Relaxed structures: Ta2NbMo2S10

In Ta2NbMo2S10, one S atom in 20 (site 5 of 10) was replaced by N, Sb or I. All runs used one cell of 30 atoms, in which the atoms and the lattice relaxed.

Ta2NbMo2S10 (P1), relaxed in r2SCAN+D3(BJ):
30
Lattice="-6.1306 1.634 -0.081 0.0014 6.5412 -0.0007 -1.9804 -1.6342 -14.0177" pbc="T T T"
S -6.452 1.635 -13.473
S -6.451 4.905 -13.473
S -3.416 0.001 -12.958
S -3.416 3.272 -12.959
Ta -1.612 0 -11.357
Ta -1.611 3.271 -11.357
S -6.083 -0.001 -10.608
S -6.082 3.27 -10.608
S -2.971 1.636 -10.089
S -2.97 4.907 -10.089
Nb -7.302 3.269 -8.444
Nb -7.301 6.54 -8.445
S -5.623 1.634 -7.742
S -5.622 4.905 -7.743
S -2.588 0.001 -7.212
S -2.587 3.271 -7.212
Ta -6.893 1.635 -5.608
Ta -6.892 4.905 -5.609
S -5.23 3.27 -4.891
S -5.23 6.541 -4.892
S -2.17 1.637 -4.381
S -2.169 4.907 -4.381
Mo -6.509 3.27 -2.838
Mo -6.509 6.54 -2.838
S -4.877 1.634 -2.154
S -4.876 4.905 -2.154
S -1.769 3.272 -1.661
S -1.768 6.542 -1.661
Mo -0.009 0 -0.04
Mo -0.008 3.27 -0.04

Ta2NbMo2S10 (P1), relaxed in rVV10:
30
Lattice="-6.1693 1.6557 -0.0891 0.0014 6.6277 -0.0011 -2.0087 -1.6551 -14.2066" pbc="T T T"
S -6.497 1.657 -13.655
S -6.496 4.971 -13.656
S -3.463 0.002 -13.127
S -3.462 3.316 -13.128
Ta -1.634 0.001 -11.496
Ta -1.633 3.315 -11.496
S -6.116 0 -10.762
S -6.115 3.313 -10.762
S -3.02 1.658 -10.227
S -3.019 4.972 -10.227
Nb -7.359 3.313 -8.576
Nb -7.358 6.627 -8.576
S -5.657 1.656 -7.854
S -5.656 4.97 -7.854
S -2.622 0.001 -7.309
S -2.622 3.315 -7.309
Ta -6.942 1.657 -5.694
Ta -6.941 4.97 -5.694
S -5.254 3.313 -4.968
S -5.253 6.627 -4.969
S -2.203 1.658 -4.442
S -2.203 4.972 -4.443
Mo -6.553 3.313 -2.885
Mo -6.553 6.627 -2.885
S -4.896 1.656 -2.19
S -4.895 4.97 -2.19
S -1.796 3.315 -1.683
S -1.796 6.629 -1.684
Mo -0.009 0 -0.04
Mo -0.009 3.313 -0.041

Ta2NbMo2S10 (P1), relaxed in HSE06+D3(BJ):
30
Lattice="-5.9001 1.6101 -0.1009 0.0004 6.4419 -0.0007 -1.954 -1.6091 -13.7962" pbc="T T T"
S -6.203 1.611 -13.293
S -6.202 4.832 -13.293
S -3.4 0.002 -12.763
S -3.4 3.223 -12.763
Ta -1.6 0.001 -11.192
Ta -1.6 3.222 -11.192
S -5.845 0 -10.456
S -5.845 3.221 -10.456
S -2.947 1.611 -9.911
S -2.947 4.832 -9.911
Nb -7.053 3.22 -8.327
Nb -7.053 6.441 -8.327
S -5.378 1.61 -7.661
S -5.378 4.831 -7.661
S -2.572 0.001 -7.099
S -2.571 3.221 -7.099
Ta -6.645 1.611 -5.537
Ta -6.645 4.832 -5.537
S -4.989 3.222 -4.83
S -4.989 6.442 -4.83
S -2.154 1.612 -4.299
S -2.153 4.833 -4.299
Mo -6.269 3.221 -2.809
Mo -6.269 6.442 -2.809
S -4.644 1.611 -2.139
S -4.644 4.832 -2.139
S -1.76 3.222 -1.634
S -1.76 6.443 -1.635
Mo -0.012 0 -0.041
Mo -0.012 3.221 -0.041

N substituting for S (site 5 of 10) in Ta2NbMo2S10 (P1), 1 in 20, relaxed in r2SCAN+D3(BJ):
30
Lattice="-6.1408 1.6178 -0.0563 0.0187 6.5397 -0.0028 -1.9321 -1.6346 -13.923" pbc="T T T"
S -6.459 1.614 -13.334
S -6.451 4.885 -13.33
S -3.425 0.005 -12.864
S -3.41 3.274 -12.863
Ta -1.628 0.001 -11.262
Ta -1.617 3.271 -11.248
S -6.094 3.245 -10.49
S -6.099 6.524 -10.48
S -2.97 1.634 -9.988
S -2.976 4.916 -9.989
Nb -1.17 1.572 -8.222
Nb -1.188 4.971 -8.206
S -5.42 1.591 -7.676
S -5.594 4.891 -7.653
N -1.942 0.016 -7.348
S -2.576 3.265 -7.172
Ta -6.83 1.608 -5.62
Ta -6.846 4.896 -5.569
S -5.207 3.244 -4.823
S -5.188 6.525 -4.823
S -2.131 1.623 -4.436
S -2.128 4.927 -4.431
Mo -0.382 4.906 -2.752
Mo -0.393 1.634 -2.749
S -4.913 1.614 -2.102
S -4.906 4.883 -2.101
S -1.791 3.275 -1.673
S -1.784 6.543 -1.673
Mo -0.049 3.272 -0.031
Mo -0.04 6.538 -0.035

N substituting for S (site 5 of 10) in Ta2NbMo2S10 (P1), 1 in 20, relaxed in rVV10:
30
Lattice="-6.1731 1.638 -0.0627 0.0202 6.6267 -0.0027 -1.9556 -1.657 -14.1097" pbc="T T T"
S -6.495 1.634 -13.513
S -6.485 4.947 -13.511
S -3.469 0.005 -13.031
S -3.455 3.317 -13.031
Ta -1.647 0 -11.401
Ta -1.635 3.314 -11.388
S -6.121 3.289 -10.634
S -6.125 6.607 -10.628
S -3.012 1.655 -10.119
S -3.021 4.979 -10.123
Nb -1.185 1.595 -8.332
Nb -1.208 5.037 -8.324
S -5.438 1.61 -7.786
S -5.616 4.957 -7.766
N -1.957 0.01 -7.448
S -2.611 3.309 -7.27
Ta -6.865 1.635 -5.701
Ta -6.884 4.955 -5.658
S -5.218 3.286 -4.892
S -5.202 6.61 -4.898
S -2.163 1.644 -4.499
S -2.154 4.993 -4.499
Mo -0.398 1.656 -2.786
Mo -0.386 4.971 -2.792
S -4.926 1.634 -2.135
S -4.918 4.947 -2.134
S -1.819 3.319 -1.697
S -1.81 6.629 -1.696
Mo -0.051 3.317 -0.031
Mo -0.041 6.624 -0.034

N substituting for S (site 5 of 10) in Ta2NbMo2S10 (P1), 1 in 20, relaxed in HSE06+D3(BJ):
30
Lattice="-5.9064 1.596 -0.0768 0.0157 6.4428 -0.0021 -1.9061 -1.611 -13.7245" pbc="T T T"
S -6.197 1.592 -13.181
S -6.19 4.815 -13.176
S -3.397 0.004 -12.69
S -3.382 3.224 -12.687
Ta -1.602 -0.001 -11.117
Ta -1.591 3.223 -11.105
S -5.84 3.197 -10.361
S -5.85 6.431 -10.347
S -2.939 1.608 -9.848
S -2.954 4.841 -9.85
Nb -1.153 1.55 -8.107
Nb -1.186 4.897 -8.089
S -5.201 1.56 -7.592
S -5.356 4.828 -7.562
N -1.948 0.021 -7.247
S -2.561 3.212 -7.057
Ta -6.597 1.585 -5.548
Ta -6.608 4.827 -5.495
S -4.971 3.198 -4.772
S -4.951 6.433 -4.774
S -2.127 1.602 -4.349
S -2.126 4.85 -4.342
Mo -0.385 1.609 -2.704
Mo -0.374 4.834 -2.707
S -4.675 1.594 -2.098
S -4.67 4.814 -2.096
S -1.779 3.226 -1.645
S -1.774 6.444 -1.645
Mo -0.045 3.223 -0.035
Mo -0.037 6.442 -0.039

I substituting for S (site 5 of 10) in Ta2NbMo2S10 (P1), 1 in 20, relaxed in r2SCAN+D3(BJ):
30
Lattice="-6.252 1.6112 -0.0582 0.0346 6.5719 -0.005 -1.9748 -1.6428 -14.096" pbc="T T T"
S -6.525 1.604 -13.528
S -6.517 4.889 -13.512
S -3.342 0.007 -13.047
S -3.306 3.293 -13.036
Ta -7.8 1.606 -11.454
Ta -7.775 4.899 -11.412
S -6.144 -0.028 -10.664
S -6.135 3.233 -10.668
S -2.968 1.65 -10.234
S -2.946 4.936 -10.23
Nb -1.197 1.758 -8.516
Nb -1.169 4.816 -8.517
S -5.938 1.612 -7.747
S -5.73 4.874 -7.736
I -2.984 0.018 -7.223
S -2.587 3.299 -7.234
Ta -6.995 4.89 -5.625
Ta -6.996 1.62 -5.531
S -5.322 3.252 -4.889
S -5.328 6.527 -4.874
S -2.145 1.665 -4.363
S -2.127 4.925 -4.37
Mo -6.591 3.26 -2.822
Mo -6.582 6.533 -2.815
S -4.965 1.602 -2.146
S -4.943 4.891 -2.146
S -1.719 3.291 -1.654
S -1.7 6.582 -1.661
Mo -6.215 1.614 -0.111
Mo -6.197 4.893 -0.114

I substituting for S (site 5 of 10) in Ta2NbMo2S10 (P1), 1 in 20, relaxed in rVV10:
30
Lattice="-6.2863 1.6288 -0.0655 0.0387 6.659 -0.0057 -2.0013 -1.6643 -14.2828" pbc="T T T"
S -6.561 1.62 -13.707
S -6.551 4.95 -13.695
S -3.386 0.008 -13.213
S -3.349 3.338 -13.206
Ta -7.853 1.624 -11.597
Ta -7.826 4.96 -11.562
S -6.168 -0.034 -10.815
S -6.156 3.273 -10.82
S -3.015 1.675 -10.371
S -2.99 5 -10.366
Nb -1.21 1.775 -8.647
Nb -1.18 4.886 -8.645
S -5.971 1.631 -7.853
S -5.759 4.932 -7.849
I -3.028 0.02 -7.322
S -2.614 3.343 -7.336
Ta -7.036 4.952 -5.708
Ta -7.037 1.636 -5.608
S -5.338 3.291 -4.963
S -5.343 6.608 -4.943
S -2.176 1.688 -4.424
S -2.157 4.991 -4.43
Mo -6.629 3.3 -2.865
Mo -6.619 6.615 -2.857
S -4.979 1.619 -2.18
S -4.954 4.95 -2.179
S -1.745 3.334 -1.673
S -1.724 6.671 -1.682
Mo -6.25 1.632 -0.119
Mo -6.23 4.954 -0.121

I substituting for S (site 5 of 10) in Ta2NbMo2S10 (P1), 1 in 20, relaxed in HSE06+D3(BJ):
30
Lattice="-6.0014 1.5914 -0.0827 0.0266 6.466 -0.0032 -1.9517 -1.6178 -13.8738" pbc="T T T"
S -6.253 1.584 -13.361
S -6.251 4.817 -13.348
S -3.357 0.002 -12.843
S -3.326 3.238 -12.835
Ta -7.55 1.587 -11.354
Ta -7.531 4.822 -11.321
S -5.898 -0.026 -10.525
S -5.893 3.192 -10.524
S -2.942 1.621 -10.05
S -2.918 4.851 -10.045
Nb -1.172 1.729 -8.356
Nb -7.141 6.329 -8.441
S -5.646 1.596 -7.67
S -5.46 4.795 -7.648
I -2.91 0.015 -7.103
S -2.579 3.246 -7.118
Ta -6.736 4.813 -5.562
Ta -6.722 1.606 -5.469
S -5.06 3.212 -4.822
S -5.077 6.425 -4.804
S -2.137 1.635 -4.282
S -2.118 4.847 -4.291
Mo -6.341 3.216 -2.793
Mo -6.337 6.432 -2.785
S -4.724 1.583 -2.131
S -4.705 4.82 -2.127
S -1.723 3.235 -1.622
S -1.707 6.475 -1.631
Mo -5.978 1.595 -0.127
Mo -5.965 4.819 -0.127
